Relaxed structures: Zn2SSe

One point defect at a time was put into Zn2SSe: S vacancy (site 1 of 3); Zn vacancy (site 1 of 6). The perfect cell has 36 atoms. Its lattice was held, and the atoms relaxed.

Zn2SSe (Cm), relaxed in PBEsol (Quantum ESPRESSO):
{"group": "Cm", "cell": {"a": 14.39, "b": 3.878, "c": 9.256, "beta": 105.71}, "sites": [["S", "2a", 0.1527, 0, 0.1766], ["S", "2a", 0.2632, 0.5, 0.9097], ["S", "2a", 0.4305, 0, 0.2323], ["Se", "2a", 0.0985, 0, 0.5676], ["Se", "2a", 0.3206, 0.5, 0.5113], ["Se", "2a", 0.4856, 0, 0.8517], ["Zn", "2a", 0.058, 0.5, 0.1201], ["Zn", "2a", 0.1149, 0.5, 0.7287], ["Zn", "2a", 0.2208, 0, 0.4327], ["Zn", "2a", 0.2779, 0, 0.0571], ["Zn", "2a", 0.3829, 0.5, 0.7837], ["Zn", "2a", 0.4443, 0.5, 0.3783]]}

A neutral S vacancy (site 1 of 3) in Zn2SSe (Cm), 36-atom cell, relaxed in PBEsol (Quantum ESPRESSO):
35
Lattice="7.1949 -5.8172 -0.009 7.1949 5.8172 -0.009 -2.4954 0 8.9137" pbc="T T T"
Zn 3.862 0 0.491
Zn 11.055 -2.228 0.606
Zn 11.055 2.228 0.606
Zn 7.719 -3.893 0.976
Zn 7.745 0 0.98
Zn 7.719 3.893 0.976
S 8.958 -1.96 1.534
S 1.759 0 1.549
S 8.958 1.96 1.534
S 5.652 0 2.03
S 5.623 -3.872 2.062
S 5.623 3.872 2.062
Zn 5.489 -1.901 3.403
Zn 12.575 0 3.369
Zn 5.489 1.901 3.403
Zn 9.274 -1.957 3.849
Zn 2.099 0 3.837
Zn 9.274 1.957 3.849
Se 3.354 -1.927 4.542
Se 3.354 1.927 4.542
Se 10.482 0 4.559
Se -0.019 0 5.014
Se 7.212 -1.898 5.112
Se 7.212 1.898 5.112
Zn 6.923 -3.895 6.452
Zn 6.923 3.895 6.452
Zn 7.621 0 6.751
Zn 3.669 -1.903 6.976
Zn 3.669 1.903 6.976
Zn 10.136 0 7.108
Se 4.713 -4.002 7.538
Se 5.099 0 7.506
Se 4.713 4.002 7.538
S 1.528 -1.884 8.016
S 1.528 1.884 8.016

A neutral Zn vacancy (site 1 of 6) in Zn2SSe (Cm), 36-atom cell, spin-polarized, relaxed in PBEsol (Quantum ESPRESSO):
35
Lattice="7.1949 -5.8172 -0.009 7.1949 5.8172 -0.009 -2.4954 0 8.9137" pbc="T T T"
Zn 11.037 -1.865 0.46
Zn 3.868 0 0.492
Zn 11.037 1.865 0.46
Zn 7.716 -3.891 0.999
Zn 7.716 3.891 0.999
Zn 7.741 0 1.054
S 8.938 -1.947 1.569
S 1.764 0 1.568
S 8.938 1.947 1.569
S 5.614 -3.877 2.054
S 5.617 0 2.066
S 5.614 3.877 2.054
Zn 12.571 0 3.345
Zn 5.461 -1.946 3.36
Zn 5.461 1.946 3.36
Zn 9.321 -1.877 3.861
Zn 2.084 0 3.854
Zn 9.321 1.877 3.861
Se 3.338 -1.95 4.555
Se 3.338 1.95 4.555
Se 10.58 0 4.689
Se -0.008 0 5.046
Se 7.198 -1.928 5.066
Se 7.198 1.928 5.066
Zn 6.994 -3.876 6.518
Zn 6.994 3.876 6.518
Zn 7.098 0 6.576
Zn 3.571 -2.024 6.99
Zn 3.571 2.024 6.99
Se 4.811 -4.043 7.526
Se 4.811 4.043 7.526
Se 4.853 0 7.568
S 1.522 -1.952 8.105
S 8.802 0 8.075
S 1.522 1.952 8.105
